Computed properties of NaLiTaNbO6 (C2)

This crystal was modelled from Li2TaNbO6 (C2; itself made from LiNbO3 by substitution) by replacing 50% of the Li by Na in an ordered pattern.

Method
VASP relaxed the cell in PBE, with PBE PAW potentials (Li_sv, O, Na_pv, Nb_sv, Ta_pv), a 520 eV cutoff, Gaussian smearing of 0.02 eV. That geometry also served for the hybrid HSE06@PBE (GPAW) and mBJ (VASP). A copy was also relaxed with the machine-learned potential SevenNet-l3i5.

Computing times, on virtual CPUs of a shared server
Method | k-points | One run
PBE (VASP) | 6×6×5 | not given
mBJ (VASP) | 6×6×5 | not given
HSE06@PBE (GPAW) | 3×3×3 | 3.1 min on 2 CPUs
SevenNet-l3i5 | n/a | under 1 s on 1 CPU
One run is the wall time to compute the 10-atom cell from scratch, at fixed geometry with those k-points, plus any analysis of its bands, orbitals and charges, which differs between methods.

In PBE, the valence edge lies off the points of symmetry and was only roughly located, which at times puts the hole mass 10% or more off. A review of the runs doubts the band gap from HSE06@PBE (GPAW), as the step to a band edge, which was taken from another method's bands, may not hold here.

Properties
Property | Method and value
Band gap (eV) | PBE gives 3.87, HSE06@PBE gives 5.84, mBJ gives 4.74
Formation energy (eV/atom) | PBE gives −2.600, SevenNet-l3i5 gives −2.526
Volume per atom (Å³) | PBE gives 13.34, SevenNet-l3i5 gives 13.48
Bulk modulus (GPa) | SevenNet-l3i5 gives 65
Harmonic-mean hole mass (m_e) | PBE gives 1.99

In PBE the gap is indirect; the valence edge is mainly O p; the conduction edge is mainly Nb d.

Stability
At 0 K, SevenNet-l3i5 finds no imaginary vibration in a supercell of 80 atoms.

Structure
The crystal is monoclinic, C2 (No. 5), with a = 5.175 Å, b = 9.747 Å, c = 5.358 Å, β = 99.1°. Its sites are Na 2b (0, 0.623, 1/2); Li 2b (0, 0.307, 1/2); O 4c (0.175, 0.008, 0.193), 4c (0.254, 0.720, 0.225), 4c (0.248, 0.298, 0.224); Nb 2a (0, 0.167, 0); Ta 2a (0, 0.851, 0). Na has 6 O at 2.33 to 2.48 Å; Li has 4 O at 1.98 to 2.11 Å; Ta has 6 O at 1.98 to 2.07 Å.